Relaxed structures: Ti2RuAl

The amount of Ga in Ti2RuAl was varied, by putting it in place of one Al atom in cells of 32 and 16 atoms. In each cell the atoms and the lattice relaxed.

Ti2RuAl (P4/mmm), relaxed in PBEsol (VASP) (doubtful: differences from other cells or methods may come from unequal k-meshes, smearings or other settings):
{"group": "P4/mmm", "cell": {"a": 4.241, "c": 3.288}, "sites": [["Al", "1c", 0.5, 0.5, 0], ["Ru", "1a", 0, 0, 0], ["Ti", "2e", 0, 0.5, 0.5]]}

Ga substituting for Al in Ti2RuAl (P4/mmm), 12.5% Ga, relaxed in PBEsol (VASP) (doubtful: differences from other cells or methods may come from unequal k-meshes, smearings or other settings):
{"group": "I4/mmm", "cell": {"a": 8.435, "c": 13.282}, "sites": [["Al", "2a", 0, 0, 0], ["Al", "4c", 0, 0.5, 0], ["Al", "4d", 0, 0.5, 0.25], ["Al", "4e", 0, 0, 0.2485], ["Ga", "2b", 0, 0, 0.5], ["Ru", "8f", 0.25, 0.25, 0.25], ["Ru", "8h", 0.2489, 0.2489, 0], ["Ti", "16n", 0, 0.2481, 0.3756], ["Ti", "16n", 0, 0.2507, 0.1249]]}

Ga substituting for Al in Ti2RuAl (P4/mmm), 25% Ga, relaxed in PBEsol (VASP) (doubtful: differences from other cells or methods may come from unequal k-meshes, smearings or other settings):
{"group": "I4/mmm", "cell": {"a": 8.429, "c": 6.642}, "sites": [["Al", "2b", 0, 0, 0.5], ["Al", "4c", 0, 0.5, 0], ["Ga", "2a", 0, 0, 0], ["Ru", "8h", 0.248, 0.248, 0.5], ["Ti", "16n", 0, 0.2487, 0.2485]]}
